Relaxed structures: CoPtNi3Al5

Biaxial strain was applied to CoPtNi3Al5 in the (001) plane. Positive strain is tensile. The atoms and the rest of the lattice relaxed, so that the only stress is the imposed one.

CoPtNi3Al5 (I4mm), -3% biaxial strain in the (001) plane, relaxed in r2SCAN (VASP):
{"group": "I4mm", "cell": {"a": 3.907, "c": 31.522}, "sites": [["Al", "4b", 0, 0.5, 0.051], ["Al", "4b", 0, 0.5, 0.1456], ["Al", "4b", 0, 0.5, 0.2422], ["Al", "4b", 0, 0.5, 0.3598], ["Al", "4b", 0, 0.5, 0.4552], ["Co", "2a", 0, 0, 0.0983], ["Co", "2a", 0, 0, 0.4067], ["Ni", "2a", 0, 0, 0.0042], ["Ni", "2a", 0, 0, 0.1919], ["Ni", "2a", 0, 0, 0.5018], ["Ni", "2a", 0, 0, 0.5988], ["Ni", "2a", 0, 0, 0.6948], ["Ni", "2a", 0, 0, 0.9084], ["Pt", "2a", 0, 0, 0.3081], ["Pt", "2a", 0, 0, 0.7943]]}

CoPtNi3Al5 (I4mm), -3% biaxial strain in the (001) plane, relaxed in PBEsol (VASP):
{"group": "I4mm", "cell": {"a": 3.911, "c": 31.434}, "sites": [["Al", "4b", 0, 0.5, 0.0511], ["Al", "4b", 0, 0.5, 0.1457], ["Al", "4b", 0, 0.5, 0.2425], ["Al", "4b", 0, 0.5, 0.3595], ["Al", "4b", 0, 0.5, 0.4549], ["Co", "2a", 0, 0, 0.0984], ["Co", "2a", 0, 0, 0.4063], ["Ni", "2a", 0, 0, 0.0041], ["Ni", "2a", 0, 0, 0.1924], ["Ni", "2a", 0, 0, 0.5018], ["Ni", "2a", 0, 0, 0.5988], ["Ni", "2a", 0, 0, 0.6952], ["Ni", "2a", 0, 0, 0.9081], ["Pt", "2a", 0, 0, 0.307], ["Pt", "2a", 0, 0, 0.7954]]}

CoPtNi3Al5 (I4mm), -1.5% biaxial strain in the (001) plane, relaxed in r2SCAN (VASP):
{"group": "I4mm", "cell": {"a": 3.967, "c": 30.753}, "sites": [["Al", "4b", 0, 0.5, 0.051], ["Al", "4b", 0, 0.5, 0.1456], ["Al", "4b", 0, 0.5, 0.2423], ["Al", "4b", 0, 0.5, 0.3598], ["Al", "4b", 0, 0.5, 0.4552], ["Co", "2a", 0, 0, 0.098], ["Co", "2a", 0, 0, 0.4064], ["Ni", "2a", 0, 0, 0.0043], ["Ni", "2a", 0, 0, 0.1919], ["Ni", "2a", 0, 0, 0.502], ["Ni", "2a", 0, 0, 0.5986], ["Ni", "2a", 0, 0, 0.6947], ["Ni", "2a", 0, 0, 0.9086], ["Pt", "2a", 0, 0, 0.3076], ["Pt", "2a", 0, 0, 0.7952]]}

CoPtNi3Al5 (I4mm), -1.5% biaxial strain in the (001) plane, relaxed in PBEsol (VASP):
{"group": "I4mm", "cell": {"a": 3.972, "c": 30.663}, "sites": [["Al", "4b", 0, 0.5, 0.0511], ["Al", "4b", 0, 0.5, 0.1458], ["Al", "4b", 0, 0.5, 0.2425], ["Al", "4b", 0, 0.5, 0.3595], ["Al", "4b", 0, 0.5, 0.4549], ["Co", "2a", 0, 0, 0.0981], ["Co", "2a", 0, 0, 0.4061], ["Ni", "2a", 0, 0, 0.0042], ["Ni", "2a", 0, 0, 0.1924], ["Ni", "2a", 0, 0, 0.502], ["Ni", "2a", 0, 0, 0.5987], ["Ni", "2a", 0, 0, 0.695], ["Ni", "2a", 0, 0, 0.9082], ["Pt", "2a", 0, 0, 0.3065], ["Pt", "2a", 0, 0, 0.7961]]}

CoPtNi3Al5 (I4mm), +1.5% biaxial strain in the (001) plane, relaxed in r2SCAN (VASP):
{"group": "I4mm", "cell": {"a": 4.088, "c": 29.309}, "sites": [["Al", "4b", 0, 0.5, 0.0509], ["Al", "4b", 0, 0.5, 0.1464], ["Al", "4b", 0, 0.5, 0.2431], ["Al", "4b", 0, 0.5, 0.359], ["Al", "4b", 0, 0.5, 0.4544], ["Co", "2a", 0, 0, 0.098], ["Co", "2a", 0, 0, 0.406], ["Ni", "2a", 0, 0, 0.0038], ["Ni", "2a", 0, 0, 0.1936], ["Ni", "2a", 0, 0, 0.5019], ["Ni", "2a", 0, 0, 0.5983], ["Ni", "2a", 0, 0, 0.6952], ["Ni", "2a", 0, 0, 0.9079], ["Pt", "2a", 0, 0, 0.3052], ["Pt", "2a", 0, 0, 0.7974]]}

CoPtNi3Al5 (I4mm), +1.5% biaxial strain in the (001) plane, relaxed in PBEsol (VASP):
{"group": "I4mm", "cell": {"a": 4.093, "c": 29.192}, "sites": [["Al", "4b", 0, 0.5, 0.051], ["Al", "4b", 0, 0.5, 0.1466], ["Al", "4b", 0, 0.5, 0.2434], ["Al", "4b", 0, 0.5, 0.3588], ["Al", "4b", 0, 0.5, 0.4541], ["Co", "2a", 0, 0, 0.0983], ["Co", "2a", 0, 0, 0.4056], ["Ni", "2a", 0, 0, 0.0036], ["Ni", "2a", 0, 0, 0.1944], ["Ni", "2a", 0, 0, 0.5018], ["Ni", "2a", 0, 0, 0.5984], ["Ni", "2a", 0, 0, 0.6955], ["Ni", "2a", 0, 0, 0.9072], ["Pt", "2a", 0, 0, 0.3037], ["Pt", "2a", 0, 0, 0.7987]]}

CoPtNi3Al5 (I4mm), +3% biaxial strain in the (001) plane, relaxed in r2SCAN (VASP):
{"group": "I4mm", "cell": {"a": 4.149, "c": 28.631}, "sites": [["Al", "4b", 0, 0.5, 0.0509], ["Al", "4b", 0, 0.5, 0.1471], ["Al", "4b", 0, 0.5, 0.2441], ["Al", "4b", 0, 0.5, 0.3582], ["Al", "4b", 0, 0.5, 0.4536], ["Co", "2a", 0, 0, 0.0986], ["Co", "2a", 0, 0, 0.4051], ["Ni", "2a", 0, 0, 0.0033], ["Ni", "2a", 0, 0, 0.1956], ["Ni", "2a", 0, 0, 0.5014], ["Ni", "2a", 0, 0, 0.5983], ["Ni", "2a", 0, 0, 0.6958], ["Ni", "2a", 0, 0, 0.9067], ["Pt", "2a", 0, 0, 0.3026], ["Pt", "2a", 0, 0, 0.7999]]}

CoPtNi3Al5 (I4mm), +3% biaxial strain in the (001) plane, relaxed in PBEsol (VASP):
{"group": "I4mm", "cell": {"a": 4.153, "c": 28.564}, "sites": [["Al", "4b", 0, 0.5, 0.051], ["Al", "4b", 0, 0.5, 0.1471], ["Al", "4b", 0, 0.5, 0.2442], ["Al", "4b", 0, 0.5, 0.358], ["Al", "4b", 0, 0.5, 0.4535], ["Co", "2a", 0, 0, 0.0988], ["Co", "2a", 0, 0, 0.4049], ["Ni", "2a", 0, 0, 0.0032], ["Ni", "2a", 0, 0, 0.1959], ["Ni", "2a", 0, 0, 0.5014], ["Ni", "2a", 0, 0, 0.5983], ["Ni", "2a", 0, 0, 0.6959], ["Ni", "2a", 0, 0, 0.9064], ["Pt", "2a", 0, 0, 0.3021], ["Pt", "2a", 0, 0, 0.8003]]}

CoPtNi3Al5 (I4mm), +3% biaxial strain in the (001) plane, other dimensions held, relaxed in r2SCAN (VASP):
{"group": "I4mm", "cell": {"a": 4.149, "c": 30.055}, "sites": [["Al", "4b", 0, 0.5, 0.0509], ["Al", "4b", 0, 0.5, 0.1458], ["Al", "4b", 0, 0.5, 0.2428], ["Al", "4b", 0, 0.5, 0.3594], ["Al", "4b", 0, 0.5, 0.4549], ["Co", "2a", 0, 0, 0.0975], ["Co", "2a", 0, 0, 0.4068], ["Ni", "2a", 0, 0, 0.0043], ["Ni", "2a", 0, 0, 0.192], ["Ni", "2a", 0, 0, 0.5019], ["Ni", "2a", 0, 0, 0.5981], ["Ni", "2a", 0, 0, 0.6946], ["Ni", "2a", 0, 0, 0.9092], ["Pt", "2a", 0, 0, 0.3087], ["Pt", "2a", 0, 0, 0.7941]]}

CoPtNi3Al5 (I4mm), +3% biaxial strain in the (001) plane, other dimensions held, relaxed in PBEsol (VASP):
{"group": "I4mm", "cell": {"a": 4.153, "c": 29.95}, "sites": [["Al", "4b", 0, 0.5, 0.051], ["Al", "4b", 0, 0.5, 0.1462], ["Al", "4b", 0, 0.5, 0.2433], ["Al", "4b", 0, 0.5, 0.359], ["Al", "4b", 0, 0.5, 0.4544], ["Co", "2a", 0, 0, 0.0978], ["Co", "2a", 0, 0, 0.406], ["Ni", "2a", 0, 0, 0.004], ["Ni", "2a", 0, 0, 0.1929], ["Ni", "2a", 0, 0, 0.5017], ["Ni", "2a", 0, 0, 0.5984], ["Ni", "2a", 0, 0, 0.6952], ["Ni", "2a", 0, 0, 0.9084], ["Pt", "2a", 0, 0, 0.3072], ["Pt", "2a", 0, 0, 0.7954]]}
